Computed properties of Hf5ZrO6 (P-6)

Hf5ZrO6 was built from ZrO (P-62m) by replacing 83.3% of the Zr by Hf in an ordered pattern.

How was it computed?
r2SCAN: meta-GGA DFT, gave the structure
PBEsol: plane-wave DFT, relaxed for itself
MACE-MPA-0: machine-learned potential, relaxed for itself

Computing times, on virtual CPUs of a shared AMD EPYC server
Method | k-points | One run
r2SCAN | 7×7×5 | 78 s on 1 CPU
PBEsol | 7×7×5 | 55 s on 1 CPU
HSE06 | 7×7×5 | 81 s on 8 CPUs
MACE-MPA-0 | n/a | under 1 s on 1 CPU
One run is the wall time to compute the 12-atom cell from scratch, at fixed geometry with those k-points, plus any analysis of its bands, orbitals and charges, which differs between methods.

The density of states is a broadened average over interpolated bands, and can be 20% or more from the value at the Fermi level itself.

What does the calculation predict?
Property | r2SCAN | PBEsol | MACE-MPA-0
Formation energy (eV/atom) | −2.812 | −2.693 | −2.457
Volume per atom (Å³) | 12.52 | 12.32 | 12.78
Bulk modulus (GPa) | n/a | 224 | 168
Density of states within 0.4 eV of E_F (states/eV per atom) | 0.04 | 0.06 | n/a
Shear modulus (GPa) | n/a | 134 | 48
Debye temperature from elasticity (K) | n/a | 475 | 291

It has no band gap in r2SCAN.

What is known of its stability?
At 0 K, r2SCAN finds no imaginary vibration at the zone centre, though MACE-MPA-0 finds it unstable, with imaginary vibration in a supercell of 48 atoms (down to 60i cm⁻¹). Its r2SCAN energy of mixing from ZrO and HfO in the P-62m structure is −4 meV/atom.

Where are the atoms?
The crystal is hexagonal, P-6 (No. 174), with a = 5.225 Å, c = 6.356 Å. Its sites are O 6l (0.0028, 0.4069, 0.248); Hf 2g (0, 0, 0.248), 1c (1/3, 2/3, 0), 1d (1/3, 2/3, 1/2), 1e (2/3, 1/3, 0); Zr 1f (2/3, 1/3, 1/2).